Relaxed structures: Sr2SnH8

In Sr2SnH8, every Sn atom was replaced by Si, Hf or Pb. Each began in the structure of Sr2SnH8, and the atoms and the lattice relaxed within its symmetry.

Sr2SiH8 (C2/m), unstable to distortion according to a learned potential, relaxed in PBEsol (VASP):
{"group": "C2/m", "cell": {"a": 9.294, "b": 7.142, "c": 4.469, "beta": 109.68}, "sites": [["H", "4i", 0.0908, 0, 0.765], ["H", "4i", 0.0929, 0.5, 0.7977], ["H", "8j", 0.1148, 0.1602, 0.2208], ["Si", "2a", 0, 0, 0], ["Sr", "4i", 0.1779, 0.5, 0.354]]}

Sr2HfH8 (C2/m), unstable to distortion according to a learned potential, relaxed in PBEsol (VASP):
{"group": "C2/m", "cell": {"a": 10.325, "b": 6.909, "c": 3.694, "beta": 100.12}, "sites": [["H", "4i", 0.0549, 0.5, 0.7728], ["H", "4i", 0.0873, 0, 0.5483], ["H", "8j", 0.1581, 0.1669, 0.1079], ["Hf", "2a", 0, 0, 0], ["Sr", "4i", 0.1811, 0.5, 0.3297]]}

Sr2PbH8 (C2/m), relaxed in PBEsol (VASP):
{"group": "C2/m", "cell": {"a": 9.991, "b": 7.545, "c": 4.553, "beta": 108.96}, "sites": [["H", "4i", 0.0888, 0.5, 0.8077], ["H", "4i", 0.0976, 0, 0.7192], ["H", "8j", 0.1364, 0.1771, 0.272], ["Pb", "2a", 0, 0, 0], ["Sr", "4i", 0.1668, 0.5, 0.3629]]}

Sr2PbH8 (C2/m), held on the lattice of Sr2SnH8, relaxed in r2SCAN (VASP):
{"group": "C2/m", "cell": {"a": 9.865, "b": 7.499, "c": 4.621, "beta": 109.32}, "sites": [["H", "4i", 0.0925, 0.5, 0.8098], ["H", "4i", 0.1026, 0, 0.7357], ["H", "8j", 0.1348, 0.1776, 0.2678], ["Pb", "2a", 0, 0, 0], ["Sr", "4i", 0.1665, 0.5, 0.3619]]}

Sr2PbH8 (C2/m), held on the lattice of Sr2SnH8, relaxed in PBEsol (VASP):
{"group": "C2/m", "cell": {"a": 9.803, "b": 7.442, "c": 4.547, "beta": 109.13}, "sites": [["H", "4i", 0.0911, 0.5, 0.808], ["H", "4i", 0.0972, 0, 0.7148], ["H", "8j", 0.1383, 0.178, 0.2698], ["Pb", "2a", 0, 0, 0], ["Sr", "4i", 0.167, 0.5, 0.361]]}
